Relaxed structures: Co4Ni3Cu3

The amount of Al in Co4Ni3Cu3 was varied, by putting it in place of one Co atom (site 3 of 4) in cells of 30 and 10 atoms. In each cell the atoms and the lattice relaxed.

Al substituting for Co (site 3 of 4) in Co4Ni3Cu3 (P3m1), 8.33% Al, spin-polarized, relaxed in PBEsol:
{"group": "P31m", "cell": {"a": 4.275, "c": 20.356}, "sites": [["Al", "1a", 0, 0, 0.4527], ["Co", "1a", 0, 0, 0.052], ["Co", "2b", "1/3", "2/3", 0.0521], ["Co", "2b", "1/3", "2/3", 0.4483], ["Co", "3c", 0, 0.3329, 0.7522], ["Co", "3c", 0, 0.3333, 0.3518], ["Cu", "1a", 0, 0, 0.2495], ["Cu", "1a", 0, 0, 0.6495], ["Cu", "2b", "1/3", "2/3", 0.2497], ["Cu", "2b", "1/3", "2/3", 0.6503], ["Cu", "3c", 0, 0.3335, 0.9499], ["Ni", "1a", 0, 0, 0.8482], ["Ni", "2b", "1/3", "2/3", 0.8481], ["Ni", "3c", 0, 0.3336, 0.1479], ["Ni", "3c", 0, 0.3386, 0.5485]]}

Al substituting for Co (site 3 of 4) in Co4Ni3Cu3 (P3m1), 25% Al, spin-polarized, relaxed in PBEsol:
10
Lattice="2.516 0 0 -1.258 2.1789 0 0 0 19.977" pbc="T T T"
Co 1.258 0.726 1.056
Ni 0 0 2.979
Cu 1.258 0.726 5.025
Co 0 0 7.064
Al 1.258 0.726 8.969
Ni 0 0 10.904
Cu 1.258 0.726 12.957
Co 0 0 15.013
Ni 1.258 0.726 16.936
Cu 0 0 18.982
